Relaxed structures: TiRu

In TiRu, one Ru atom in 16 was replaced by Y or Rh. All runs used one cell of 32 atoms, in which the atoms and the lattice relaxed.

Y substituting for Ru in TiRu (Pm-3m), 1 in 16, relaxed in r2SCAN:
{"group": "Fm-3m", "cell": {"a": 12.38}, "sites": [["Ru", "4a", 0, 0, 0], ["Ru", "8c", 0.25, 0.25, 0.25], ["Ru", "24d", 0, 0.25, 0.25], ["Ru", "24e", 0, 0, 0.2488], ["Ti", "32f", 0.123, 0.123, 0.123], ["Ti", "32f", 0.1305, 0.1305, 0.3695], ["Y", "4b", 0, 0, 0.5]]}

Y substituting for Ru in TiRu (Pm-3m), 1 in 16, relaxed in PBEsol:
{"group": "Fm-3m", "cell": {"a": 12.288}, "sites": [["Ru", "4a", 0, 0, 0], ["Ru", "8c", 0.25, 0.25, 0.25], ["Ru", "24d", 0, 0.25, 0.25], ["Ru", "24e", 0, 0, 0.2484], ["Ti", "32f", 0.1231, 0.1231, 0.1231], ["Ti", "32f", 0.13, 0.13, 0.37], ["Y", "4b", 0, 0, 0.5]]}

Y substituting for Ru in TiRu (Pm-3m), 1 in 16, relaxed in r2SCAN+SOC:
{"group": "Fm-3m", "cell": {"a": 12.381}, "sites": [["Ru", "4a", 0, 0, 0], ["Ru", "8c", 0.25, 0.25, 0.25], ["Ru", "24d", 0, 0.25, 0.25], ["Ru", "24e", 0, 0, 0.2488], ["Ti", "32f", 0.123, 0.123, 0.123], ["Ti", "32f", 0.1305, 0.1305, 0.3695], ["Y", "4b", 0, 0, 0.5]]}

Y substituting for Ru in TiRu (Pm-3m), 1 in 16, relaxed in HSE12:
{"group": "Fm-3m", "cell": {"a": 12.328}, "sites": [["Ru", "4a", 0, 0, 0], ["Ru", "8c", 0.25, 0.25, 0.25], ["Ru", "24d", 0, 0.25, 0.25], ["Ru", "24e", 0, 0, 0.249], ["Ti", "32f", 0.1229, 0.1229, 0.1229], ["Ti", "32f", 0.1308, 0.1308, 0.3692], ["Y", "4b", 0, 0, 0.5]]}

Y substituting for Ru in TiRu (Pm-3m), 1 in 16, relaxed in HSE06:
{"group": "Fm-3m", "cell": {"a": 12.341}, "sites": [["Ru", "4a", 0, 0, 0], ["Ru", "8c", 0.25, 0.25, 0.25], ["Ru", "24d", 0, 0.25, 0.25], ["Ru", "24e", 0, 0, 0.2489], ["Ti", "32f", 0.1229, 0.1229, 0.1229], ["Ti", "32f", 0.1307, 0.1307, 0.3693], ["Y", "4b", 0, 0, 0.5]]}

Rh substituting for Ru in TiRu (Pm-3m), 1 in 16, relaxed in r2SCAN:
{"group": "Fm-3m", "cell": {"a": 12.267}, "sites": [["Rh", "4b", 0, 0, 0.5], ["Ru", "4a", 0, 0, 0], ["Ru", "8c", 0.25, 0.25, 0.25], ["Ru", "24d", 0, 0.25, 0.25], ["Ru", "24e", 0, 0, 0.2506], ["Ti", "32f", 0.1248, 0.1248, 0.1248], ["Ti", "32f", 0.1259, 0.1259, 0.3741]]}

Rh substituting for Ru in TiRu (Pm-3m), 1 in 16, relaxed in PBEsol:
{"group": "Fm-3m", "cell": {"a": 12.188}, "sites": [["Rh", "4b", 0, 0, 0.5], ["Ru", "4a", 0, 0, 0], ["Ru", "8c", 0.25, 0.25, 0.25], ["Ru", "24d", 0, 0.25, 0.25], ["Ru", "24e", 0, 0, 0.2506], ["Ti", "32f", 0.1248, 0.1248, 0.1248], ["Ti", "32f", 0.1259, 0.1259, 0.3741]]}

Rh substituting for Ru in TiRu (Pm-3m), 1 in 16, relaxed in r2SCAN+SOC:
{"group": "Fm-3m", "cell": {"a": 12.267}, "sites": [["Rh", "4b", 0, 0, 0.5], ["Ru", "4a", 0, 0, 0], ["Ru", "8c", 0.25, 0.25, 0.25], ["Ru", "24d", 0, 0.25, 0.25], ["Ru", "24e", 0, 0, 0.2506], ["Ti", "32f", 0.1248, 0.1248, 0.1248], ["Ti", "32f", 0.1259, 0.1259, 0.3741]]}

Rh substituting for Ru in TiRu (Pm-3m), 1 in 16, relaxed in HSE12:
{"group": "Fm-3m", "cell": {"a": 12.207}, "sites": [["Rh", "4b", 0, 0, 0.5], ["Ru", "4a", 0, 0, 0], ["Ru", "8c", 0.25, 0.25, 0.25], ["Ru", "24d", 0, 0.25, 0.25], ["Ru", "24e", 0, 0, 0.2506], ["Ti", "32f", 0.1248, 0.1248, 0.1248], ["Ti", "32f", 0.126, 0.126, 0.374]]}

Rh substituting for Ru in TiRu (Pm-3m), 1 in 16, relaxed in HSE06:
{"group": "Fm-3m", "cell": {"a": 12.22}, "sites": [["Rh", "4b", 0, 0, 0.5], ["Ru", "4a", 0, 0, 0], ["Ru", "8c", 0.25, 0.25, 0.25], ["Ru", "24d", 0, 0.25, 0.25], ["Ru", "24e", 0, 0, 0.2506], ["Ti", "32f", 0.1248, 0.1248, 0.1248], ["Ti", "32f", 0.126, 0.126, 0.374]]}
